Relaxed structures: Cu4As

A uniaxial stress strained Cu4As along [110]. Positive strain is tensile. The atoms and the rest of the lattice relaxed, so that the only stress is the imposed one.

Cu4As (I4/m), relaxed in SOGGA11 (VASP):
{"group": "I4/m", "cell": {"a": 5.98, "c": 3.797}, "sites": [["As", "2a", 0, 0, 0], ["Cu", "8h", 0.1043, 0.6934, 0.5]]}

Cu4As (I4/m), relaxed in r2SCAN+D3(BJ) (our DFT code):
{"group": "I4/m", "cell": {"a": 5.764, "c": 3.669}, "sites": [["As", "2a", 0, 0, 0], ["Cu", "8h", 0.1044, 0.6924, 0.5]]}

Cu4As (I4/m), relaxed in HSE06 (our DFT code):
{"group": "I4/m", "cell": {"a": 5.86, "c": 3.756}, "sites": [["As", "2a", 0, 0, 0], ["Cu", "8h", 0.1055, 0.6931, 0.5]]}

Cu4As (I4/m), -2.4% uniaxial strain along [110], relaxed in r2SCAN (our DFT code):
{"group": "C2/m", "cell": {"a": 8.025, "b": 3.733, "c": 5.739, "beta": 133.56}, "sites": [["As", "2a", 0, 0, 0], ["Cu", "4i", 0.1043, 0.5, 0.7949], ["Cu", "4i", 0.1927, 0, 0.5864]]}

Cu4As (I4/m), -2.4% uniaxial strain along [110], relaxed in PBEsol (our DFT code):
{"group": "C2/m", "cell": {"a": 7.998, "b": 3.706, "c": 5.715, "beta": 133.68}, "sites": [["As", "2a", 0, 0, 0], ["Cu", "4i", 0.1038, 0.5, 0.7957], ["Cu", "4i", 0.1936, 0, 0.5884]]}

Cu4As (I4/m), -2.4% uniaxial strain along [110], relaxed in SOGGA11 (VASP):
{"group": "C2/m", "cell": {"a": 8.253, "b": 3.833, "c": 5.902, "beta": 133.55}, "sites": [["As", "2a", 0, 0, 0], ["Cu", "4i", 0.104, 0.5, 0.7966], ["Cu", "4i", 0.1937, 0, 0.5877]]}

Cu4As (I4/m), -2.4% uniaxial strain along [110], relaxed in r2SCAN+D3(BJ) (our DFT code):
{"group": "C2/m", "cell": {"a": 7.956, "b": 3.703, "c": 5.685, "beta": 133.54}, "sites": [["As", "2a", 0, 0, 0], ["Cu", "4i", 0.1043, 0.5, 0.7956], ["Cu", "4i", 0.1933, 0, 0.5873]]}

Cu4As (I4/m), -2.4% uniaxial strain along [110], relaxed in HSE06 (our DFT code):
{"group": "C2/m", "cell": {"a": 8.089, "b": 3.794, "c": 5.759, "beta": 133.28}, "sites": [["As", "2a", 0, 0, 0], ["Cu", "4i", 0.1059, 0.5, 0.7978], ["Cu", "4i", 0.1941, 0, 0.5867]]}

Cu4As (I4/m), -1.2% uniaxial strain along [110], relaxed in r2SCAN (our DFT code):
{"group": "C2/m", "cell": {"a": 8.124, "b": 3.717, "c": 5.779, "beta": 134.35}, "sites": [["As", "2a", 0, 0, 0], ["Cu", "4i", 0.1044, 0.5, 0.7957], ["Cu", "4i", 0.1923, 0, 0.5869]]}

Cu4As (I4/m), -1.2% uniaxial strain along [110], relaxed in PBEsol (our DFT code):
{"group": "C2/m", "cell": {"a": 8.096, "b": 3.686, "c": 5.757, "beta": 134.41}, "sites": [["As", "2a", 0, 0, 0], ["Cu", "4i", 0.1038, 0.5, 0.7962], ["Cu", "4i", 0.1932, 0, 0.5888]]}

Cu4As (I4/m), -1.2% uniaxial strain along [110], relaxed in SOGGA11 (VASP):
{"group": "C2/m", "cell": {"a": 8.355, "b": 3.815, "c": 5.942, "beta": 134.32}, "sites": [["As", "2a", 0, 0, 0], ["Cu", "4i", 0.1042, 0.5, 0.7972], ["Cu", "4i", 0.1936, 0, 0.5884]]}

Cu4As (I4/m), -1.2% uniaxial strain along [110], relaxed in r2SCAN+D3(BJ) (our DFT code):
{"group": "C2/m", "cell": {"a": 8.054, "b": 3.686, "c": 5.727, "beta": 134.33}, "sites": [["As", "2a", 0, 0, 0], ["Cu", "4i", 0.1043, 0.5, 0.7963], ["Cu", "4i", 0.1929, 0, 0.5877]]}

Cu4As (I4/m), -1.2% uniaxial strain along [110], relaxed in HSE06 (our DFT code):
{"group": "C2/m", "cell": {"a": 8.188, "b": 3.772, "c": 5.817, "beta": 134.23}, "sites": [["As", "2a", 0, 0, 0], ["Cu", "4i", 0.1056, 0.5, 0.7981], ["Cu", "4i", 0.1936, 0, 0.5873]]}

Cu4As (I4/m), +1.2% uniaxial strain along [110], relaxed in r2SCAN (our DFT code):
{"group": "C2/m", "cell": {"a": 8.183, "b": 3.684, "c": 5.825, "beta": 134.41}, "sites": [["As", "2a", 0, 0, 0], ["Cu", "4i", 0.1038, 0.5, 0.795], ["Cu", "4i", 0.1923, 0, 0.5875]]}

Cu4As (I4/m), +1.2% uniaxial strain along [110], relaxed in PBEsol (our DFT code):
{"group": "C2/m", "cell": {"a": 8.168, "b": 3.644, "c": 5.813, "beta": 134.5}, "sites": [["As", "2a", 0, 0, 0], ["Cu", "4i", 0.1031, 0.5, 0.7954], ["Cu", "4i", 0.1932, 0, 0.5895]]}

Cu4As (I4/m), +1.2% uniaxial strain along [110], relaxed in SOGGA11 (VASP):
{"group": "C2/m", "cell": {"a": 8.413, "b": 3.78, "c": 5.988, "beta": 134.39}, "sites": [["As", "2a", 0, 0, 0], ["Cu", "4i", 0.1035, 0.5, 0.7965], ["Cu", "4i", 0.1938, 0, 0.5894]]}

Cu4As (I4/m), +1.2% uniaxial strain along [110], relaxed in r2SCAN+D3(BJ) (our DFT code):
{"group": "C2/m", "cell": {"a": 8.114, "b": 3.653, "c": 5.774, "beta": 134.4}, "sites": [["As", "2a", 0, 0, 0], ["Cu", "4i", 0.1037, 0.5, 0.7956], ["Cu", "4i", 0.1928, 0, 0.5883]]}

Cu4As (I4/m), +1.2% uniaxial strain along [110], relaxed in HSE06 (our DFT code):
{"group": "C2/m", "cell": {"a": 8.229, "b": 3.746, "c": 5.852, "beta": 134.23}, "sites": [["As", "2a", 0, 0, 0], ["Cu", "4i", 0.105, 0.5, 0.7975], ["Cu", "4i", 0.1936, 0, 0.5879]]}

Cu4As (I4/m), +2.4% uniaxial strain along [110], relaxed in r2SCAN (our DFT code):
{"group": "C2/m", "cell": {"a": 8.142, "b": 3.67, "c": 5.838, "beta": 133.85}, "sites": [["As", "2a", 0, 0, 0], ["Cu", "4i", 0.1031, 0.5, 0.7937], ["Cu", "4i", 0.1927, 0, 0.5877]]}

Cu4As (I4/m), +2.4% uniaxial strain along [110], relaxed in PBEsol (our DFT code):
{"group": "C2/m", "cell": {"a": 8.142, "b": 3.624, "c": 5.837, "beta": 134.04}, "sites": [["As", "2a", 0, 0, 0], ["Cu", "4i", 0.1025, 0.5, 0.7943], ["Cu", "4i", 0.1936, 0, 0.5899]]}

Cu4As (I4/m), +2.4% uniaxial strain along [110], relaxed in SOGGA11 (VASP):
{"group": "C2/m", "cell": {"a": 8.374, "b": 3.763, "c": 6.005, "beta": 133.86}, "sites": [["As", "2a", 0, 0, 0], ["Cu", "4i", 0.1027, 0.5, 0.7953], ["Cu", "4i", 0.1943, 0, 0.5899]]}

Cu4As (I4/m), +2.4% uniaxial strain along [110], relaxed in r2SCAN+D3(BJ) (our DFT code):
{"group": "C2/m", "cell": {"a": 8.077, "b": 3.637, "c": 5.787, "beta": 133.84}, "sites": [["As", "2a", 0, 0, 0], ["Cu", "4i", 0.1031, 0.5, 0.7944], ["Cu", "4i", 0.1932, 0, 0.5885]]}

Cu4As (I4/m), +2.4% uniaxial strain along [110], relaxed in HSE06 (our DFT code):
{"group": "C2/m", "cell": {"a": 8.162, "b": 3.74, "c": 5.837, "beta": 133.38}, "sites": [["As", "2a", 0, 0, 0], ["Cu", "4i", 0.1047, 0.5, 0.7965], ["Cu", "4i", 0.1942, 0, 0.588]]}

Cu4As (I4/m), +2.4% uniaxial strain along [110], other dimensions held, relaxed in r2SCAN (our DFT code):
{"group": "C2/m", "cell": {"a": 8.223, "b": 3.699, "c": 5.885, "beta": 134.32}, "sites": [["As", "2a", 0, 0, 0], ["Cu", "4i", 0.1035, 0.5, 0.7938], ["Cu", "4i", 0.1921, 0, 0.5871]]}

Cu4As (I4/m), +2.4% uniaxial strain along [110], other dimensions held, relaxed in PBEsol (our DFT code):
{"group": "C2/m", "cell": {"a": 8.195, "b": 3.665, "c": 5.864, "beta": 134.32}, "sites": [["As", "2a", 0, 0, 0], ["Cu", "4i", 0.1029, 0.5, 0.7944], ["Cu", "4i", 0.1931, 0, 0.5891]]}

Cu4As (I4/m), +2.4% uniaxial strain along [110], other dimensions held, relaxed in SOGGA11 (VASP):
{"group": "C2/m", "cell": {"a": 8.456, "b": 3.797, "c": 6.052, "beta": 134.32}, "sites": [["As", "2a", 0, 0, 0], ["Cu", "4i", 0.1033, 0.5, 0.7954], ["Cu", "4i", 0.1938, 0, 0.5891]]}

Cu4As (I4/m), +2.4% uniaxial strain along [110], other dimensions held, relaxed in r2SCAN+D3(BJ) (our DFT code):
{"group": "C2/m", "cell": {"a": 8.152, "b": 3.669, "c": 5.834, "beta": 134.32}, "sites": [["As", "2a", 0, 0, 0], ["Cu", "4i", 0.1035, 0.5, 0.7945], ["Cu", "4i", 0.1927, 0, 0.5879]]}

Cu4As (I4/m), +2.4% uniaxial strain along [110], other dimensions held, relaxed in HSE06 (our DFT code):
{"group": "C2/m", "cell": {"a": 8.287, "b": 3.755, "c": 5.931, "beta": 134.32}, "sites": [["As", "2a", 0, 0, 0], ["Cu", "4i", 0.1048, 0.5, 0.7964], ["Cu", "4i", 0.1938, 0, 0.5883]]}
